Relaxed structures: Ni

The outermost plane of Ni on both faces of a (110) film of Ni was replaced by Co, Pd or Pt. The film has 7 atoms in its cell. They relaxed, at the in-plane lattice that an earlier step gave it.

A (110) film of Ni, about 9 Å thick, spin-polarized, relaxed in PBE (VASP):
7
Lattice="2.4865 0 0 0 3.5165 0 0 0 20.4595" pbc="T T F"
Ni 1.243 1.758 6.592
Ni 0 0 7.705
Ni 1.243 1.758 8.995
Ni 0 0 10.23
Ni 1.243 1.758 11.465
Ni 0 0 12.755
Ni 1.243 1.758 13.868

A (110) film of Ni, about 9 Å thick, with Co for the outermost Ni, spin-polarized, relaxed in PBE (VASP):
7
Lattice="2.4865 0 0 0 3.5165 0 0 0 20.2755" pbc="T T F"
Co 1.243 1.758 6.51
Ni 0 0 7.576
Ni 1.243 1.758 8.904
Ni 0 0 10.138
Ni 1.243 1.758 11.372
Ni 0 0 12.7
Co 1.243 1.758 13.766

A (110) film of Ni, about 9 Å thick, with Pd for the outermost Ni, spin-polarized, relaxed in PBE (VASP):
7
Lattice="2.4865 0 0 0 3.5165 0 0 0 20.2755" pbc="T T F"
Pd 1.243 1.758 6.244
Ni 0 0 7.669
Ni 1.243 1.758 8.897
Ni 0 0 10.138
Ni 1.243 1.758 11.379
Ni 0 0 12.607
Pd 1.243 1.758 14.031

A (110) film of Ni, about 9 Å thick, with Pt for the outermost Ni, spin-polarized, relaxed in PBE (VASP):
7
Lattice="2.4865 0 0 0 3.5165 0 0 0 20.2755" pbc="T T F"
Pt 1.243 1.758 6.262
Ni 0 0 7.641
Ni 1.243 1.758 8.909
Ni 0 0 10.138
Ni 1.243 1.758 11.367
Ni 0 0 12.634
Pt 1.243 1.758 14.014
